Relaxed structures: LaPdNiZn

In LaPdNiZn, every Pd atom was replaced by Ag or Pt. Each began in the structure of LaPdNiZn, and the atoms and the lattice relaxed within its symmetry.

LaPdNiZn (R3m), relaxed in vdW-DF3-opt1 (Quantum ESPRESSO):
{"group": "R3m", "cell": {"a": 4.257, "c": 14.365}, "sites": [["La", "3a", 0, 0, 0.0022], ["Ni", "3a", 0, 0, 0.7987], ["Pd", "3a", 0, 0, 0.2094], ["Zn", "3a", 0, 0, 0.4922]]}

LaPdNiZn (R3m), relaxed in WC (GPAW):
{"group": "R3m", "cell": {"a": 4.264, "c": 14.35}, "sites": [["La", "3a", 0, 0, 0.0016], ["Ni", "3a", 0, 0, 0.8003], ["Pd", "3a", 0, 0, 0.2077], ["Zn", "3a", 0, 0, 0.4928]]}

LaPdNiZn (R3m), relaxed in HSE12s (our DFT code):
{"group": "R3m", "cell": {"a": 4.328, "c": 14.424}, "sites": [["La", "3a", 0, 0, 0.0014], ["Ni", "3a", 0, 0, 0.7991], ["Pd", "3a", 0, 0, 0.2078], ["Zn", "3a", 0, 0, 0.494]]}

LaPdNiZn (R3m), relaxed in vdW-DF (SIESTA):
{"group": "R3m", "cell": {"a": 4.391, "c": 14.721}, "sites": [["La", "3a", 0, 0, 0.997], ["Ni", "3a", 0, 0, 0.2036], ["Pd", "3a", 0, 0, 0.7898], ["Zn", "3a", 0, 0, 0.5072]]}

LaAgNiZn (R3m), relaxed in vdW-DF3-opt1 (Quantum ESPRESSO):
{"group": "R3m", "cell": {"a": 4.326, "c": 14.609}, "sites": [["Ag", "3a", 0, 0, 0.213], ["La", "3a", 0, 0, 0.0069], ["Ni", "3a", 0, 0, 0.799], ["Zn", "3a", 0, 0, 0.4836]]}

LaAgNiZn (R3m), relaxed in WC (GPAW):
{"group": "R3m", "cell": {"a": 4.325, "c": 14.608}, "sites": [["Ag", "3a", 0, 0, 0.2113], ["La", "3a", 0, 0, 0.006], ["Ni", "3a", 0, 0, 0.8005], ["Zn", "3a", 0, 0, 0.4845]]}

LaAgNiZn (R3m), relaxed in HSE12s (our DFT code):
{"group": "R3m", "cell": {"a": 4.442, "c": 14.543}, "sites": [["Ag", "3a", 0, 0, 0.789], ["La", "3a", 0, 0, 0.9955], ["Ni", "3a", 0, 0, 0.1986], ["Zn", "3a", 0, 0, 0.5145]]}

LaAgNiZn (R3m), relaxed in vdW-DF (SIESTA):
{"group": "R3m", "cell": {"a": 4.455, "c": 15.052}, "sites": [["Ag", "3a", 0, 0, 0.7858], ["La", "3a", 0, 0, 0.9919], ["Ni", "3a", 0, 0, 0.2034], ["Zn", "3a", 0, 0, 0.5165]]}
